Relaxed structures: SrCaZr2O6

In SrCaZr2O6, every Zr atom was replaced by Sn, Hf or Pb. Each began in the structure of SrCaZr2O6, and the atoms and the lattice relaxed within its symmetry.

SrCaHf2O6 (P4/mmm), unstable to distortion according to a learned potential, relaxed in PBEsol (Quantum ESPRESSO):
{"group": "P4/mmm", "cell": {"a": 4.085, "c": 8.168}, "sites": [["Ca", "1a", 0, 0, 0], ["Hf", "2h", 0.5, 0.5, 0.2481], ["O", "1c", 0.5, 0.5, 0], ["O", "1d", 0.5, 0.5, 0.5], ["O", "4i", 0, 0.5, 0.2465], ["Sr", "1b", 0, 0, 0.5]]}

SrCaPb2O6 (P4/mmm), unstable to distortion according to a learned potential, relaxed in PBEsol (Quantum ESPRESSO):
{"group": "P4/mmm", "cell": {"a": 4.207, "c": 8.413}, "sites": [["Ca", "1a", 0, 0, 0], ["O", "1c", 0.5, 0.5, 0], ["O", "1d", 0.5, 0.5, 0.5], ["O", "4i", 0, 0.5, 0.2451], ["Pb", "2h", 0.5, 0.5, 0.2484], ["Sr", "1b", 0, 0, 0.5]]}

SrCaPb2O6 (P4/mmm), held on the lattice of SrCaZr2O6, relaxed in PBEsol (Quantum ESPRESSO):
{"group": "P4/mmm", "cell": {"a": 4.114, "c": 8.227}, "sites": [["Ca", "1a", 0, 0, 0], ["O", "1c", 0.5, 0.5, 0], ["O", "1d", 0.5, 0.5, 0.5], ["O", "4i", 0, 0.5, 0.2447], ["Pb", "2h", 0.5, 0.5, 0.2486], ["Sr", "1b", 0, 0, 0.5]]}
